Crystal record: ZrTi2SnTe8 (P2/m)

The starting structure is that of ZrTiTe4 (P2/m), with half of the Zr replaced by Sn in one ordered arrangement.

Method
The DFT code relaxed the cell in PBE+D3(BJ), with the DFT code's soft PAW datasets, plane waves to 420 eV, Gaussian smearing of 0.1 eV. That geometry also served for r2SCAN.

Computing times, on virtual CPUs of a shared Intel Xeon (Granite Rapids) server
Method | k-points | One run
PBE+D3(BJ) | 5×4×5 | 2.1 min on 2 CPUs
r2SCAN | 5×4×5 | 4.3 min on 1 CPU
One run is the wall time to compute the 12-atom cell from scratch, at fixed geometry with those k-points, plus any analysis of its bands, orbitals and charges, which differs between methods.

The density of states is a broadened average over interpolated bands, and can be 20% or more from the value at the Fermi level itself.

Structure
The crystal is monoclinic (P2/m). Its primitive cell in extended XYZ format, in Å:
12
Lattice="6.7736 0 -0.0192 0 7.8015 0 -0.0329 0 6.3783" pbc="T T T"
Ti 0 5.787 0
Ti 0 2.014 0
Zr 3.387 3.901 -0.01
Sn 3.387 0 -0.01
Te 5.827 0 1.65
Te 0.914 0 4.709
Te 2.127 5.763 1.766
Te 4.614 5.763 4.593
Te 5.676 3.901 1.722
Te 1.064 3.901 4.637
Te 2.127 2.039 1.766
Te 4.614 2.039 4.593

Properties
Formation energy (eV/atom): PBE+D3(BJ) gives −0.553
Volume per atom (Å³): PBE+D3(BJ) gives 28.09
Bulk modulus (GPa): PBE+D3(BJ) gives 36
Density of states within 0.4 eV of E_F (states/eV per atom): PBE+D3(BJ) gives 0.50, r2SCAN gives 0.43
Shear modulus (GPa): PBE+D3(BJ) gives 19
Highest phonon at Γ (cm⁻¹): PBE+D3(BJ) gives 237

It has no band gap in PBE+D3(BJ), and the states at the Fermi level are mainly Te p and Ti d.

Stability
At 0 K, PBE+D3(BJ) finds no imaginary vibration at the zone centre.